Crystal record: Cd3Hg3S5Se (P3m1)

The starting structure is that of CdS (P6_3mc), with 1/2 of the Cd replaced by Hg and 1/6 of the S replaced by Se in one ordered arrangement.

The geometry is from r2SCAN (VASP, 450 eV cutoff) under symmetry constraints. Single-point runs followed with the hybrid HSE06 (VASP). Values from PBEsol (VASP) follow a separate relaxation.

Computing times, on virtual CPUs of a shared server
Method | k-points | One run
r2SCAN (VASP) | 7×7×1 | not given
r2SCAN (GPAW) | 7×7×1 | 3.9 min on 8 CPUs
PBEsol (VASP) | 7×7×1 | not given
mBJ (VASP) | 7×7×1 | not given
HSE06 (VASP) | 4×4×1 | not given
One run is the wall time to compute the 12-atom cell from scratch, at fixed geometry with those k-points, plus any analysis of its bands, orbitals and charges, which differs between methods.

Spin-orbit coupling is left out of the properties listed below, though the crystal holds Hg. The formation energy's elemental references include the S8 molecule.

The crystal is trigonal (P3m1). Its primitive cell in POSCAR format:
Cd3Hg3S5Se
1.0
-2.1068 -3.6491 0
4.2136 0 0
0 0 20.5926
S Se Cd Hg
5 1 3 3
Direct
0.6667 0.3333 0.1221
0 0 0.6274
0.6667 0.3333 0.4644
0 0 0.9562
0.6667 0.3333 0.7904
0 0 0.293
0 0 0.5033
0.6667 0.3333 0.3405
0.6667 0.3333 0.6661
0 0 0.1628
0.6667 0.3333 0.9968
0 0 0.8311

Property | Method and value
Band gap (eV) | r2SCAN gives 0.34, HSE06 gives 0.93, PBEsol gives 0.00
Formation energy (eV/atom) | r2SCAN gives −0.486, PBEsol gives −0.384
Volume per atom (Å³) | r2SCAN gives 26.39, PBEsol gives 25.74
Bulk modulus (GPa) | PBEsol gives 59

In r2SCAN the gap is direct; the valence edge is mainly S p and Hg d; the conduction edge is mainly Hg s and S s.

At 0 K, the machine-learned potential PET-OMAD-S finds no imaginary vibration in a supercell of 48 atoms.